Relaxed structures: Fe4Co3Ni

Biaxial strain was applied to Fe4Co3Ni in the (100) plane. Positive strain is tensile. Indices refer to the conventional cell of the ordered crystal (I4/mmm). On the cubic axes of the simpler crystal in which Co and Ni aren't told apart, (100) is of the type {110}. The atoms and the rest of the lattice relaxed, so that the only stress is the imposed one.

Fe4Co3Ni (I4/mmm), -2.4% biaxial strain in the (100) plane, spin-polarized, relaxed in PBE:
{"group": "Immm", "cell": {"a": 3.938, "b": 4.108, "c": 11.062}, "sites": [["Co", "2c", 0, 0, 0.5], ["Co", "4i", 0, 0, 0.249], ["Fe", "4j", 0, 0.5, 0.1255], ["Fe", "4j", 0, 0.5, 0.3743], ["Ni", "2a", 0, 0, 0]]}

Fe4Co3Ni (I4/mmm), -1.2% biaxial strain in the (100) plane, spin-polarized, relaxed in PBE:
{"group": "Immm", "cell": {"a": 3.987, "b": 4.071, "c": 11.198}, "sites": [["Co", "2c", 0, 0, 0.5], ["Co", "4i", 0, 0, 0.2492], ["Fe", "4j", 0, 0.5, 0.1257], ["Fe", "4j", 0, 0.5, 0.3742], ["Ni", "2a", 0, 0, 0]]}

Fe4Co3Ni (I4/mmm), +1.2% biaxial strain in the (100) plane, spin-polarized, relaxed in PBE:
{"group": "Immm", "cell": {"a": 3.998, "b": 4.084, "c": 11.471}, "sites": [["Co", "2c", 0, 0, 0.5], ["Co", "4i", 0, 0, 0.2495], ["Fe", "4j", 0, 0.5, 0.126], ["Fe", "4j", 0, 0.5, 0.374], ["Ni", "2a", 0, 0, 0]]}

Fe4Co3Ni (I4/mmm), +2.4% biaxial strain in the (100) plane, spin-polarized, relaxed in PBE:
{"group": "Immm", "cell": {"a": 3.96, "b": 4.132, "c": 11.607}, "sites": [["Co", "2c", 0, 0, 0.5], ["Co", "4i", 0, 0, 0.2496], ["Fe", "4j", 0, 0.5, 0.1262], ["Fe", "4j", 0, 0.5, 0.3738], ["Ni", "2a", 0, 0, 0]]}

Fe4Co3Ni (I4/mmm), +2.4% biaxial strain in the (100) plane, spin-polarized, relaxed in r2SCAN:
{"group": "Immm", "cell": {"a": 3.944, "b": 4.109, "c": 11.659}, "sites": [["Co", "2c", 0, 0, 0.5], ["Co", "4i", 0, 0, 0.2496], ["Fe", "4j", 0, 0.5, 0.1264], ["Fe", "4j", 0, 0.5, 0.374], ["Ni", "2a", 0, 0, 0]]}

Fe4Co3Ni (I4/mmm), +2.4% biaxial strain in the (100) plane, other dimensions held, spin-polarized, relaxed in PBE:
{"group": "Immm", "cell": {"a": 4.035, "b": 4.132, "c": 11.607}, "sites": [["Co", "2c", 0, 0, 0.5], ["Co", "4i", 0, 0, 0.2495], ["Fe", "4j", 0, 0.5, 0.1261], ["Fe", "4j", 0, 0.5, 0.3739], ["Ni", "2a", 0, 0, 0]]}
